Relaxed structures from a DFT study of As on O's site in ZrO2 (Pca21)

They can include metastable forms and reference structures, such as a clean host or a free molecule. Learned potentials proposed many of the starting structures, and made any amorphous part.

A periodic cell (AsO127Zr64, charge +3), relaxed in r2SCAN:
192
Lattice="0 10.1442 10.1948 0 10.1442 -10.1948 -10.5722 10.1442 0" pbc="T T T"
O -1.125 10.496 -8.886
O -3.874 14.991 -8.923
O -6.512 15.425 -8.917
O -7.259 18.146 -8.329
O -1.701 12.923 -8.196
As -0.139 11.823 -8.117
Zr -0.147 8.859 -7.55
Zr -5.466 14.058 -7.648
Zr -8.078 16.393 -7.65
Zr -2.989 11.261 -7.543
O -4.051 15.03 -6.368
O -6.699 15.405 -6.372
O -1.498 10.272 -6.339
O -9.275 20.018 -6.342
O -8.643 22.492 -5.879
O -0.707 7.929 -5.806
O -3.373 12.333 -5.779
O -5.996 13.033 -5.83
O -8.64 17.368 -5.806
O -3.383 17.433 -5.847
O -6.001 18.075 -5.813
O -0.681 13.174 -5.737
Zr -5.168 11.351 -5.053
Zr -7.765 14.035 -5.112
Zr -2.486 14.036 -5.062
Zr -10.403 16.361 -5.09
Zr -5.126 16.391 -5.086
Zr -7.766 19.051 -5.058
Zr -10.413 21.49 -5.148
Zr -2.513 8.941 -5.049
O -1.234 5.268 -3.823
O -3.871 9.964 -3.805
O -6.505 10.312 -3.807
O -1.212 10.351 -3.828
O -9.166 14.995 -3.813
O -3.875 15.021 -3.809
O -6.522 15.401 -3.811
O -1.223 15.409 -3.811
O -9.161 20.115 -3.83
O -3.862 20.095 -3.812
O -6.503 20.462 -3.809
O -9.126 25.193 -3.788
O -1.931 7.965 -3.257
O -7.216 13.01 -3.3
O -1.953 13.04 -3.256
O -9.864 17.399 -3.268
O -4.577 17.401 -3.27
O -1.929 18.071 -3.297
O -9.847 22.496 -3.323
O -7.202 23.158 -3.287
O -4.597 12.33 -3.238
O -7.23 18.092 -3.233
Zr -0.175 3.897 -2.572
Zr -2.808 6.263 -2.566
Zr -0.154 8.981 -2.567
Zr -8.043 11.298 -2.609
Zr -0.151 14.024 -2.556
Zr -2.809 16.376 -2.561
Zr -8.094 21.462 -2.561
Zr -5.443 8.952 -2.536
Zr -2.799 11.329 -2.542
Zr -5.46 14.035 -2.533
Zr -8.108 16.387 -2.543
Zr -5.447 19.098 -2.541
O -1.425 5.268 -1.282
O -4.06 9.949 -1.263
O -6.701 10.344 -1.251
O -1.417 10.333 -1.277
O -9.367 15.025 -1.253
O -4.077 15.036 -1.266
O -6.726 15.403 -1.261
O -1.424 15.411 -1.27
O -9.348 20.1 -1.278
O -4.065 20.103 -1.264
O -6.703 20.485 -1.267
O -9.347 25.166 -1.264
O -0.761 2.899 -0.76
O -8.641 12.338 -0.78
O -3.362 7.253 -0.718
O -6.016 7.952 -0.715
O -0.71 7.964 -0.717
O -3.356 12.334 -0.709
O -6.018 13.037 -0.701
O -0.707 13.028 -0.729
O -8.647 17.395 -0.695
O -3.368 17.402 -0.737
O -5.993 18.099 -0.706
O -0.712 18.106 -0.727
O -8.637 22.48 -0.74
O -3.336 22.475 -0.705
O -5.985 23.17 -0.719
O -8.612 27.527 -0.675
Zr -10.375 11.307 -0.405
Zr -2.512 3.925 -0.067
Zr -5.132 6.241 -0.031
Zr -7.754 8.957 0.015
Zr -2.483 8.972 -0.008
Zr -5.114 11.33 -0.008
Zr -7.786 14.033 -0.006
Zr -2.478 14.037 -0.004
Zr -10.415 16.428 -0.019
Zr -5.152 16.382 0.004
Zr -2.513 19.032 -0.04
Zr -7.767 19.119 -0.019
Zr -10.41 21.476 -0.004
Zr -5.127 21.468 -0.012
Zr -7.776 24.164 0.006
Zr -10.406 26.533 -0.023
O -1.317 5.297 1.267
O -3.855 9.956 1.285
O -9.175 10.206 1.263
O -6.465 10.31 1.305
O -1.216 10.339 1.271
O -9.208 14.986 1.33
O -3.873 15.031 1.276
O -6.54 15.385 1.286
O -1.223 15.432 1.28
O -9.149 20.088 1.273
O -3.851 20.079 1.286
O -6.499 20.482 1.285
O -9.153 25.182 1.283
O -4.615 7.243 1.799
O -1.953 7.982 1.847
O -4.613 12.333 1.834
O -7.34 12.993 1.817
O -1.942 13.041 1.829
O -4.577 17.406 1.811
O -7.24 18.105 1.823
O -1.925 18.163 1.812
O -9.857 22.484 1.823
O -4.526 22.509 1.825
O -7.207 23.172 1.83
O -9.848 27.576 1.812
O -9.909 17.347 1.873
Zr -2.882 6.314 2.522
Zr -0.164 8.974 2.545
Zr -2.806 11.336 2.537
Zr -0.166 14.036 2.54
Zr -2.813 16.404 2.535
Zr -5.478 19.08 2.544
Zr -5.417 8.941 2.563
Zr -7.909 11.249 2.649
Zr -5.464 14.028 2.551
Zr -8.078 16.428 2.564
Zr -8.102 21.471 2.552
Zr -0.215 4.301 2.691
O -1.43 5.408 3.849
O -4.06 9.965 3.833
O -1.427 10.351 3.814
O -4.082 15.033 3.808
O -6.727 15.386 3.838
O -1.429 15.41 3.82
O -9.366 20.119 3.809
O -6.729 20.48 3.837
O -9.346 25.164 3.821
O -6.649 10.29 3.873
O -9.339 15.117 3.905
O -4.135 20.108 3.852
O -6.025 12.988 4.34
O -6.007 18.078 4.349
O -0.689 8.014 4.423
O -3.358 12.338 4.375
O -0.699 13.046 4.392
O -8.638 17.437 4.379
O -3.356 17.409 4.358
O -8.643 22.472 4.409
Zr -2.491 8.977 5.078
Zr -5.104 11.328 5.117
Zr -7.769 14.032 5.127
Zr -2.487 14.036 5.081
Zr -5.13 16.394 5.09
Zr -7.767 19.111 5.088
Zr -10.425 21.469 5.087
Zr -10.397 16.491 5.188
O -9.159 20.095 6.335
O -1.242 10.335 6.362
O -3.866 15.03 6.366
O -6.494 15.396 6.379
O -4.573 12.329 6.93
O -1.943 13.035 6.913
O -4.568 17.413 6.912
O -7.211 18.093 6.922
O -9.84 17.399 6.974
O -9.91 22.397 7.038
Zr -0.192 8.934 7.589
Zr -2.819 11.337 7.624
Zr -5.449 14.025 7.637
Zr -8.054 16.399 7.674
O -9.274 19.982 8.84
O -1.438 10.286 8.886
O -4.043 15.012 8.912
O -6.689 15.387 8.93

A periodic cell (AsO127Zr64, charge +3), relaxed in r2SCAN:
192
Lattice="0 10.1442 10.1948 0 10.1442 -10.1948 -10.5722 10.1442 0" pbc="T T T"
O -9.223 20.006 -9.026
O -1.199 10.406 -8.905
O -3.917 15.008 -8.92
O -6.545 15.461 -8.911
O -1.81 13.109 -8.351
O -7.319 18.263 -8.208
Zr -0.208 8.928 -7.649
Zr -2.793 11.375 -7.642
Zr -5.471 14.059 -7.643
Zr -8.11 16.415 -7.625
O -1.409 10.344 -6.362
O -4.082 15.046 -6.354
O -6.724 15.397 -6.359
O -9.309 19.999 -6.366
O -6.606 20.385 -6.253
O -8.659 22.499 -5.979
O -0.698 13.061 -5.856
O -3.436 17.49 -5.871
O -0.72 7.959 -5.811
O -3.338 12.345 -5.807
O -5.994 13.036 -5.801
O -6.003 18.043 -5.781
O -8.629 17.351 -5.738
Zr -2.491 8.959 -5.097
Zr -5.125 11.339 -5.103
Zr -7.778 14.035 -5.094
Zr -10.43 16.39 -5.094
Zr -5.13 16.37 -5.062
Zr -10.469 21.451 -5.068
Zr -2.493 14.021 -5.046
Zr -7.752 19.013 -4.997
O -1.226 5.263 -3.808
O -3.869 9.961 -3.815
O -1.228 10.336 -3.814
O -6.511 10.356 -3.816
O -9.174 15.013 -3.817
O -3.857 15.024 -3.789
O -6.517 15.397 -3.799
O -1.199 15.385 -3.782
O -9.158 20.124 -3.827
O -3.86 20.103 -3.798
O -6.499 20.468 -3.766
O -9.124 25.208 -3.777
O -9.834 22.512 -3.354
O -1.94 7.965 -3.263
O -4.586 12.339 -3.252
O -1.922 13.006 -3.274
O -1.927 18.071 -3.292
O -7.211 23.159 -3.306
O -7.245 13.047 -3.222
O -9.867 17.407 -3.248
O -4.575 17.4 -3.246
O -7.218 18.096 -3.203
Zr -0.173 3.875 -2.555
Zr -5.444 8.971 -2.566
Zr -8.086 11.323 -2.561
Zr -8.107 16.38 -2.559
Zr -2.795 6.26 -2.548
Zr -0.167 8.964 -2.541
Zr -2.814 11.323 -2.541
Zr -5.455 14.029 -2.528
Zr -0.148 14.029 -2.528
Zr -2.812 16.399 -2.521
Zr -5.427 19.103 -2.508
Zr -8.082 21.463 -2.536
O -1.4 5.237 -1.275
O -4.065 9.941 -1.264
O -6.704 10.335 -1.273
O -1.429 10.342 -1.271
O -9.334 15.012 -1.283
O -6.714 15.427 -1.259
O -9.351 20.107 -1.276
O -9.361 25.177 -1.252
O -4.085 15.027 -1.241
O -1.431 15.407 -1.249
O -4.057 20.109 -1.246
O -6.706 20.483 -1.241
O -0.701 2.857 -0.685
O -3.349 7.246 -0.699
O -6.009 7.914 -0.746
O -0.719 7.981 -0.707
O -3.371 12.341 -0.717
O -6.053 13.027 -0.68
O -0.723 13.025 -0.723
O -8.647 17.404 -0.713
O -3.365 17.401 -0.695
O -5.985 18.103 -0.681
O -0.707 18.113 -0.705
O -8.65 22.497 -0.749
O -3.337 22.475 -0.703
O -5.991 23.173 -0.719
O -8.624 27.501 -0.666
O -8.691 12.298 -0.621
Zr -7.735 8.896 -0.078
Zr -10.453 11.211 -0.135
Zr -7.804 14.066 -0.07
Zr -2.482 3.891 -0.01
Zr -5.128 6.203 -0.048
Zr -2.49 8.974 0.005
Zr -5.1 11.333 -0.024
Zr -2.489 14.043 0.01
Zr -10.406 16.437 -0.048
Zr -5.149 16.386 0.034
Zr -7.758 19.112 0.004
Zr -2.505 19.093 0.008
Zr -10.412 21.475 0
Zr -5.122 21.485 0.023
Zr -7.786 24.18 0.015
Zr -10.432 26.533 0.016
O -1.391 5.481 1.224
O -6.383 10.206 1.228
O -3.836 9.986 1.295
O -1.21 10.354 1.276
O -3.879 15.025 1.301
O -9.234 15.054 1.257
O -6.559 15.281 1.303
O -1.24 15.411 1.292
O -9.144 20.1 1.278
O -3.841 20.118 1.299
O -6.495 20.475 1.297
O -9.164 25.171 1.292
O -4.651 7.244 1.775
O -4.69 12.335 1.84
O -1.964 13.041 1.835
O -4.603 17.391 1.849
O -7.226 18.084 1.832
O -1.961 18.123 1.836
O -9.862 22.489 1.824
O -4.534 22.507 1.844
O -7.207 23.174 1.82
O -2.001 8.042 1.897
O -7.54 12.873 1.912
O -9.921 17.387 1.855
O -9.9 27.517 1.88
Zr -2.928 6.341 2.528
Zr -7.896 10.699 2.505
As -9.26 12.717 2.532
Zr -8.095 21.476 2.55
Zr -0.418 4.359 2.618
Zr -5.337 8.897 2.628
Zr -0.174 8.989 2.552
Zr -2.806 11.346 2.555
Zr -5.433 14.04 2.619
Zr -0.166 14.037 2.555
Zr -8.125 16.441 2.569
Zr -2.817 16.395 2.552
Zr -5.435 19.119 2.56
O -1.425 10.372 3.826
O -4.093 15.044 3.831
O -6.743 15.418 3.848
O -1.443 15.409 3.836
O -9.356 20.124 3.817
O -4.048 20.124 3.824
O -6.701 20.492 3.828
O -9.363 25.177 3.827
O -1.529 5.421 3.919
O -4.044 9.993 3.855
O -9.412 15.141 3.89
O -0.699 8.018 4.421
O -3.383 12.37 4.371
O -6.034 13.031 4.397
O -0.708 13.043 4.394
O -3.356 17.41 4.38
O -8.637 17.45 4.391
O -5.985 18.126 4.394
O -8.639 22.483 4.389
Zr -2.483 8.989 5.09
Zr -5.115 11.345 5.14
Zr -2.481 14.043 5.108
Zr -5.121 16.437 5.112
Zr -7.765 19.14 5.093
Zr -10.413 21.48 5.096
Zr -7.75 14.113 5.162
Zr -10.416 16.494 5.195
O -1.237 10.344 6.377
O -3.866 15.037 6.376
O -6.505 15.411 6.385
O -9.156 20.107 6.357
O -4.568 12.334 6.944
O -1.938 13.031 6.934
O -4.576 17.405 6.936
O -7.225 18.118 6.943
O -9.843 17.415 6.984
O -9.875 22.448 6.972
Zr -0.187 8.958 7.612
Zr -2.814 11.338 7.647
Zr -5.443 14.025 7.65
Zr -8.068 16.41 7.678
O -1.416 10.315 8.908
O -4.044 15.007 8.91
O -6.702 15.379 8.923
O -9.33 20.055 8.862

A periodic cell (AsO63Zr32, charge +5), relaxed in r2SCAN:
96
Lattice="10.5722 0 0 5.2861 -10.1442 0 5.2861 0 -10.1948" pbc="T T T"
Zr 8.132 -1.16 -10.184
O 12.189 -9.959 -9.01
O 14.762 -9.956 -8.864
O 11.929 -5.32 -8.926
O 17.279 -5.278 -8.909
O 9.279 -4.838 -8.938
O 14.613 -4.829 -8.935
O 12.018 -0.204 -8.931
O 20.191 -9.904 -8.834
O 6.063 -2.847 -8.556
O 16.455 -7.842 -8.495
O 13.801 -7.207 -8.404
O 11.283 -2.923 -8.413
O 8.647 -2.164 -8.411
O 8.737 -7.385 -8.275
O 13.956 -2.138 -8.335
Zr 15.648 -6.155 -7.655
Zr 13.044 -3.872 -7.67
Zr 7.731 -3.85 -7.706
Zr 17.932 -8.881 -7.636
As 10.211 -8.69 -7.563
Zr 10.382 -5.938 -7.625
Zr 10.403 -1.259 -7.626
Zr 13.26 -8.918 -7.525
Zr 5.187 -1.438 -7.535
O 11.41 -9.897 -6.606
O 9.036 -9.628 -6.478
O 11.789 -5.176 -6.358
O 6.478 -5.134 -6.37
O 9.124 -4.846 -6.382
O 14.42 -4.842 -6.354
O 14.336 -10.056 -6.271
O 11.673 -0.108 -6.342
O 6.986 -2.575 -6.107
O 9.923 -7.266 -5.991
O 15.046 -7.348 -5.984
O 17.625 -7.825 -5.862
O 12.448 -2.798 -5.89
O 12.47 -7.883 -5.78
O 9.801 -2.264 -5.834
O 4.489 -2.138 -5.807
Zr 8.066 -6.238 -5.129
Zr 13.399 -6.249 -5.081
Zr 5.415 -3.878 -5.067
Zr 13.31 -1.178 -5.093
Zr 15.935 -8.913 -4.997
Zr 10.758 -3.862 -5.04
Zr 8.113 -1.295 -4.974
Zr 10.694 -8.745 -4.737
O 6.736 -0.104 -3.913
O 9.372 -10.045 -3.846
O 6.736 -5.277 -3.833
O 12.026 -5.271 -3.805
O 9.342 -4.926 -3.833
O 14.696 -4.911 -3.799
O 12.024 -0.169 -3.827
O 14.68 -10.026 -3.739
O 8.897 -7.457 -3.572
O 6.121 -2.826 -3.39
O 3.386 -2.242 -3.357
O 6.087 -7.947 -3.258
O 14.054 -7.349 -3.343
O 11.335 -2.907 -3.282
O 8.715 -2.271 -3.294
O 11.423 -7.905 -3.088
Zr 7.844 -8.976 -2.598
Zr 5.147 -1.229 -2.573
Zr 13.15 -8.997 -2.514
Zr 5.157 -6.274 -2.518
Zr 10.434 -6.193 -2.52
Zr 7.787 -3.933 -2.547
Zr 13.118 -3.894 -2.532
Zr 10.465 -1.255 -2.532
O 9.191 -9.96 -1.283
O 11.848 -5.3 -1.266
O 6.539 -5.236 -1.283
O 3.889 -4.941 -1.266
O 9.189 -4.89 -1.295
O 1.309 -0.25 -1.337
O 6.559 -0.234 -1.324
O 14.504 -9.99 -1.212
O 7.222 -7.911 -0.83
O 9.827 -7.283 -0.801
O 1.955 -2.871 -0.763
O 4.57 -2.218 -0.805
O 12.573 -8.02 -0.658
O 4.62 -7.28 -0.667
O 7.222 -2.882 -0.741
O 9.858 -2.214 -0.738
Zr 5.555 -9.041 -0.227
Zr 10.733 -8.99 -0.09
Zr 10.774 -3.909 -0.074
Zr 8.109 -6.251 -0.031
Zr 13.372 -6.29 -0.016
Zr 5.438 -3.883 -0.05
Zr 8.094 -1.239 -0.003

A periodic cell (AsO63Zr32, charge +5), relaxed in HSE06:
96
Lattice="10.5722 0 0 5.2861 -10.1442 0 5.2861 0 -10.1948" pbc="T T T"
Zr 13.381 -1.275 -10.183
O 14.632 -9.961 -8.867
O 11.973 -5.281 -8.919
O 17.317 -5.279 -8.902
O 9.331 -4.91 -8.935
O 14.66 -4.839 -8.937
O 12.078 -0.173 -8.905
O 9.963 -10.029 -8.829
O 6.086 -2.884 -8.555
O 11.547 -8.004 -8.542
O 14.026 -7.176 -8.492
O 8.687 -2.225 -8.489
O 16.575 -7.903 -8.435
O 8.824 -7.449 -8.352
O 11.306 -2.879 -8.429
O 13.984 -2.253 -8.403
Zr 15.711 -6.178 -7.697
Zr 7.767 -3.859 -7.69
Zr 10.372 -6.095 -7.636
Zr 13.021 -3.923 -7.649
Zr 10.399 -1.251 -7.602
As 10.569 -9.039 -7.459
Zr 18.105 -8.913 -7.528
Zr 13.517 -8.703 -7.352
Zr 5.115 -1.656 -7.386
O 6.602 -0.113 -7.228
O 3.654 -0.112 -6.517
O 6.515 -5.214 -6.35
O 11.781 -5.239 -6.374
O 14.433 -4.974 -6.367
O 9.119 -4.838 -6.41
O 11.644 -0.136 -6.291
O 14.408 -10.087 -6.201
O 14.937 -7.521 -6.111
O 6.945 -2.64 -6.083
O 12.398 -2.854 -5.911
O 9.746 -2.315 -5.891
O 12.361 -7.939 -5.8
O 17.68 -7.895 -5.801
O 9.842 -7.059 -5.793
O 4.412 -2.371 -5.681
Zr 13.354 -6.262 -5.071
Zr 8.087 -6.211 -5.114
Zr 10.731 -3.902 -5.079
Zr 13.267 -1.242 -5.058
Zr 15.956 -8.968 -4.951
Zr 5.456 -3.979 -5.034
Zr 8.111 -1.303 -4.979
Zr 10.547 -8.587 -4.682
O 6.68 -0.076 -4.001
O 9.331 -10.016 -3.868
O 6.72 -5.275 -3.794
O 12.002 -5.268 -3.821
O 9.314 -4.908 -3.814
O 14.642 -4.939 -3.821
O 14.669 -10.049 -3.694
O 12 -0.183 -3.731
O 8.893 -7.468 -3.486
O 14.06 -7.387 -3.44
O 6.115 -2.837 -3.385
O 11.323 -2.875 -3.331
O 8.707 -2.253 -3.292
O 6.075 -7.945 -3.243
O 3.377 -2.21 -3.242
O 11.434 -7.859 -3.096
Zr 5.136 -6.248 -2.551
Zr 5.163 -1.192 -2.639
Zr 7.826 -8.984 -2.547
Zr 13.131 -9.01 -2.523
Zr 10.415 -6.172 -2.49
Zr 7.773 -3.908 -2.526
Zr 13.082 -3.894 -2.548
Zr 10.476 -1.253 -2.468
O 9.235 -9.972 -1.298
O 11.822 -5.275 -1.258
O 6.506 -5.232 -1.276
O 3.859 -4.921 -1.274
O 9.16 -4.909 -1.284
O 6.555 -0.215 -1.346
O 14.476 -9.976 -1.165
O 1.312 -0.215 -1.109
O 7.224 -7.889 -0.847
O 4.533 -7.26 -0.825
O 9.856 -7.29 -0.787
O 1.934 -2.872 -0.8
O 9.831 -2.254 -0.774
O 4.611 -2.232 -0.825
O 12.553 -7.989 -0.705
O 7.213 -2.879 -0.748
Zr 5.485 -8.857 -0.224
Zr 2.994 -1.293 -0.09
Zr 10.778 -8.97 -0.043
Zr 13.364 -6.287 -0.003
Zr 8.121 -6.247 -0.022
Zr 5.461 -3.917 -0.013
Zr 10.76 -3.899 -0.048

A periodic cell (AsO63Zr32, charge +4, net moment 1 μB), relaxed in HSE06:
96
Lattice="10.5722 0 0 5.2861 -10.1442 0 5.2861 0 -10.1948" pbc="T T T"
Zr 8.095 -1.178 -10.173
O 9.248 -4.778 -8.98
O 12.004 -10.074 -8.948
O 14.694 -9.979 -8.896
O 11.991 -5.253 -8.933
O 17.27 -5.277 -8.92
O 14.633 -4.871 -8.924
O 11.977 -0.242 -8.928
O 20.014 -9.713 -8.85
O 16.558 -7.925 -8.417
O 13.838 -7.289 -8.411
O 5.987 -2.83 -8.423
O 13.926 -2.093 -8.393
O 11.239 -2.982 -8.337
O 8.585 -2.126 -8.322
O 8.768 -7.325 -8.217
As 10.217 -8.29 -7.69
Zr 7.681 -3.84 -7.665
Zr 13.227 -9.022 -7.557
Zr 18.066 -9.034 -7.59
Zr 15.657 -6.228 -7.642
Zr 10.424 -5.7 -7.622
Zr 13.108 -3.817 -7.633
Zr 10.398 -1.26 -7.635
Zr 5.14 -1.222 -7.588
O 9.103 -9.942 -6.35
O 6.473 -5.24 -6.388
O 14.419 -4.899 -6.37
O 9.127 -4.799 -6.362
O 11.724 -0.157 -6.36
O 14.459 -10.005 -6.328
O 11.823 -5.132 -6.324
O 6.547 -0.233 -6.345
O 9.972 -7.283 -6.082
O 12.504 -7.95 -5.874
O 15.115 -7.308 -5.88
O 12.516 -2.805 -5.852
O 4.577 -2.208 -5.874
O 7.173 -7.918 -5.827
O 7.191 -2.887 -5.833
O 9.873 -2.192 -5.794
Zr 13.397 -6.271 -5.077
Zr 8.065 -6.242 -5.115
Zr 5.444 -3.897 -5.08
Zr 8.108 -1.243 -5.077
Zr 13.394 -1.188 -5.059
Zr 10.825 -9.032 -4.996
Zr 15.997 -8.942 -5.019
Zr 10.775 -3.812 -5.009
O 9.419 -10.006 -3.792
O 14.657 -9.994 -3.792
O 6.744 -5.288 -3.844
O 12.038 -5.245 -3.804
O 9.381 -4.926 -3.842
O 14.679 -4.928 -3.821
O 6.751 -0.184 -3.807
O 12.046 -0.159 -3.838
O 8.728 -7.333 -3.441
O 11.354 -7.932 -3.318
O 13.982 -7.305 -3.301
O 6.029 -2.901 -3.276
O 11.34 -2.874 -3.256
O 3.404 -2.23 -3.303
O 8.683 -2.246 -3.288
O 6.022 -7.979 -3.214
Zr 7.84 -8.965 -2.584
Zr 10.433 -6.255 -2.566
Zr 7.79 -3.923 -2.575
Zr 10.416 -1.218 -2.567
Zr 13.078 -8.955 -2.535
Zr 5.145 -6.27 -2.539
Zr 13.101 -3.893 -2.537
Zr 5.147 -1.225 -2.523
O 9.152 -9.973 -1.256
O 14.464 -9.982 -1.265
O 11.821 -5.273 -1.277
O 6.531 -5.248 -1.289
O 3.886 -4.918 -1.29
O 9.178 -4.895 -1.295
O 1.274 -0.251 -1.335
O 6.521 -0.177 -1.277
O 7.199 -7.937 -0.762
O 9.832 -7.297 -0.8
O 12.508 -7.945 -0.725
O 4.569 -7.268 -0.682
O 1.952 -2.893 -0.705
O 7.206 -2.864 -0.749
O 4.563 -2.192 -0.713
O 9.857 -2.191 -0.731
Zr 5.498 -9.028 -0.27
Zr 13.346 -6.231 -0.059
Zr 5.461 -3.874 -0.066
Zr 10.719 -8.977 -0.038
Zr 8.117 -6.254 -0.026
Zr 10.749 -3.893 -0.038
Zr 8.074 -1.228 -0.044

A periodic cell (AsO63Zr32, charge +3), relaxed in HSE06:
96
Lattice="10.5722 0 0 5.2861 -10.1442 0 5.2861 0 -10.1948" pbc="T T T"
Zr 8.082 -1.176 -10.164
O 19.941 -9.892 -8.957
O 12.015 -5.225 -8.953
O 9.221 -4.732 -9.013
O 11.997 -10.06 -8.935
O 14.704 -9.978 -8.898
O 17.272 -5.267 -8.915
O 14.652 -4.895 -8.923
O 11.984 -0.247 -8.921
O 16.618 -7.932 -8.418
O 13.872 -7.309 -8.423
O 5.978 -2.796 -8.424
O 13.916 -2.148 -8.404
O 11.213 -3.006 -8.315
O 8.576 -2.099 -8.303
O 8.825 -7.339 -8.21
Zr 15.681 -6.254 -7.651
Zr 7.659 -3.81 -7.664
Zr 18.196 -9.054 -7.608
Zr 13.242 -9.035 -7.569
Zr 10.411 -5.609 -7.647
Zr 13.125 -3.834 -7.634
Zr 10.423 -1.25 -7.634
Zr 5.102 -1.145 -7.613
As 10.413 -8.088 -7.539
O 6.465 -5.246 -6.386
O 14.418 -4.926 -6.374
O 9.096 -4.76 -6.355
O 11.744 -0.152 -6.371
O 9.063 -10.05 -6.309
O 14.476 -10.007 -6.343
O 11.829 -5.131 -6.322
O 6.575 -0.296 -6.336
O 9.996 -7.194 -5.983
O 12.487 -7.97 -5.903
O 15.113 -7.326 -5.889
O 12.506 -2.822 -5.855
O 4.568 -2.242 -5.882
O 7.22 -7.922 -5.841
O 7.197 -2.909 -5.804
O 9.886 -2.181 -5.785
Zr 16.025 -8.952 -5.053
Zr 13.386 -6.275 -5.09
Zr 8.062 -6.226 -5.116
Zr 5.436 -3.89 -5.083
Zr 8.111 -1.245 -5.09
Zr 10.794 -9.084 -5.036
Zr 10.767 -3.817 -5.011
Zr 13.377 -1.224 -5.041
O 9.403 -10.003 -3.777
O 14.651 -9.985 -3.825
O 6.742 -5.283 -3.839
O 12.033 -5.252 -3.804
O 9.383 -4.925 -3.835
O 14.668 -4.935 -3.829
O 6.733 -0.195 -3.812
O 12.033 -0.164 -3.824
O 8.698 -7.314 -3.401
O 11.335 -7.94 -3.347
O 13.968 -7.302 -3.316
O 6.014 -2.903 -3.256
O 11.344 -2.869 -3.267
O 3.406 -2.24 -3.278
O 8.679 -2.242 -3.291
O 6.018 -7.971 -3.242
Zr 7.82 -8.957 -2.562
Zr 13.057 -8.95 -2.564
Zr 10.427 -6.272 -2.569
Zr 7.785 -3.914 -2.564
Zr 10.409 -1.206 -2.584
Zr 5.142 -6.274 -2.548
Zr 13.091 -3.903 -2.532
Zr 5.14 -1.218 -2.511
O 14.455 -9.974 -1.317
O 6.521 -5.252 -1.296
O 11.811 -5.268 -1.272
O 3.881 -4.925 -1.299
O 9.166 -4.902 -1.29
O 1.242 -0.24 -1.315
O 6.516 -0.165 -1.274
O 9.135 -9.973 -1.244
O 9.835 -7.306 -0.797
O 9.857 -2.195 -0.757
O 7.172 -7.942 -0.744
O 12.51 -7.933 -0.746
O 4.56 -7.273 -0.692
O 1.952 -2.89 -0.705
O 7.207 -2.858 -0.745
O 4.558 -2.179 -0.698
Zr 5.434 -9.047 -0.225
Zr 5.477 -3.854 -0.08
Zr 10.737 -8.971 -0.019
Zr 8.111 -6.267 -0.028
Zr 13.35 -6.226 -0.048
Zr 10.736 -3.883 -0.029
Zr 8.105 -1.19 -0.028

A periodic cell (AsO63Zr32, charge +2, net moment 1 μB), relaxed in HSE06:
96
Lattice="10.5722 0 0 5.2861 -10.1442 0 5.2861 0 -10.1948" pbc="T T T"
O 19.932 -9.913 -8.965
O 6.736 -0.035 -8.96
O 14.701 -9.985 -8.903
O 11.993 -5.259 -8.882
O 17.284 -5.283 -8.913
O 14.644 -4.905 -8.909
O 9.273 -4.828 -8.942
O 11.994 -0.231 -8.922
O 16.618 -7.928 -8.389
O 13.853 -7.321 -8.393
O 5.982 -2.843 -8.404
O 13.928 -2.161 -8.404
O 11.254 -2.952 -8.34
O 8.613 -2.148 -8.333
O 8.858 -7.367 -8.224
As 10.488 -8.276 -8.104
Zr 7.687 -3.839 -7.663
Zr 13.22 -9.067 -7.576
Zr 18.197 -9.044 -7.585
Zr 15.679 -6.249 -7.633
Zr 13.105 -3.844 -7.63
Zr 5.131 -1.178 -7.623
Zr 10.423 -1.246 -7.634
Zr 10.396 -5.788 -7.509
O 9.097 -10.009 -6.354
O 6.483 -5.251 -6.379
O 14.424 -4.91 -6.364
O 6.572 -0.257 -6.362
O 11.752 -0.158 -6.376
O 14.471 -9.999 -6.349
O 11.827 -5.135 -6.29
O 9.11 -4.751 -6.332
O 12.532 -7.952 -5.867
O 15.139 -7.294 -5.859
O 4.58 -2.222 -5.873
O 7.214 -7.946 -5.804
O 7.201 -2.891 -5.826
O 12.508 -2.816 -5.845
O 9.883 -2.167 -5.776
O 9.899 -7.089 -5.695
Zr 10.751 -8.908 -5.179
Zr 16.017 -8.949 -5.051
Zr 8.102 -6.253 -5.076
Zr 13.388 -6.259 -5.072
Zr 5.456 -3.888 -5.085
Zr 8.078 -1.22 -5.077
Zr 13.398 -1.195 -5.068
Zr 10.756 -3.811 -4.995
O 12.015 -0.173 -3.856
O 14.634 -9.977 -3.837
O 9.392 -9.942 -3.834
O 6.72 -5.26 -3.809
O 12.034 -5.231 -3.788
O 9.367 -4.875 -3.79
O 14.663 -4.9 -3.817
O 6.713 -0.162 -3.835
O 11.307 -7.925 -3.322
O 8.634 -7.253 -3.263
O 13.955 -7.282 -3.316
O 6.023 -2.867 -3.282
O 3.394 -2.197 -3.283
O 8.658 -2.229 -3.282
O 5.992 -7.994 -3.22
O 11.336 -2.869 -3.247
Zr 7.832 -8.98 -2.593
Zr 13.029 -8.947 -2.59
Zr 5.134 -6.258 -2.554
Zr 10.413 -6.266 -2.562
Zr 5.147 -1.168 -2.566
Zr 10.395 -1.207 -2.598
Zr 7.771 -3.912 -2.543
Zr 13.092 -3.88 -2.529
O 1.293 -0.289 -1.36
O 9.166 -9.961 -1.268
O 14.432 -10.002 -1.343
O 6.502 -5.257 -1.256
O 11.806 -5.268 -1.267
O 3.87 -4.905 -1.279
O 9.149 -4.899 -1.256
O 6.516 -0.172 -1.282
O 7.198 -7.954 -0.77
O 4.521 -7.274 -0.782
O 9.863 -2.201 -0.75
O 12.507 -7.94 -0.735
O 9.854 -7.28 -0.734
O 1.957 -2.912 -0.685
O 7.209 -2.878 -0.722
O 4.577 -2.196 -0.727
Zr 5.46 -9.019 -0.344
Zr 13.352 -6.226 -0.058
Zr 10.746 -8.965 -0.017
Zr 8.094 -6.275 -0.003
Zr 5.457 -3.876 -0.025
Zr 10.73 -3.894 -0.02
Zr 2.824 -1.19 -0.002
Zr 8.092 -1.207 -0.038
